SnPbP2 (P2/m)

SnPbP2 was modelled from SnP (P-3m1) by making a 1 + 1 superlattice of Sn and Pb (11-20) planes.

The geometry is from PBE (VASP, 450 eV cutoff) under symmetry constraints. Values from the machine-learned potential MACE-MPA-0 follow a separate relaxation.

Computing times, on virtual CPUs of a shared server
Method | k-points | One run
PBE (VASP) | 8×5×5 | 5.3 min on 2 CPUs
revTPSS (VASP) | 8×5×5 | 8.4 min on 2 CPUs
MACE-MPA-0 | n/a | under 1 s on 1 CPU
One run is the wall time to compute the 8-atom cell from scratch, at fixed geometry with those k-points, plus any analysis of its bands, orbitals and charges, which differs between methods.

The density of states is a broadened average over interpolated bands, and can be 20% or more from the value at the Fermi level itself. The formation energy's elemental references include orthorhombic P.

{"space_group": "P2/m (No. 10)", "abc_angstrom": [7.305, 4.226, 7.375], "angles": [90, 90.35, 90], "sites": [["P", "2m", 0.0068, 0, 0.1484], ["P", "2n", 0.498, 0.5, 0.1471], ["Pb", "2m", 0.6693, 0, 0.3249], ["Sn", "2n", 0.1723, 0.5, 0.3056]]}

At 0 K, MACE-MPA-0 finds almost no stiffness against one strain. In PBE it is unstable against its elements.

Formation energy (eV/atom): PBE gives 0.027, MACE-MPA-0 gives 0.044
Volume per atom (Å³): PBE gives 28.46, MACE-MPA-0 gives 27.03
Density of states within 0.4 eV of E_F (states/eV per atom): PBE gives 0.16

It has no band gap in PBE.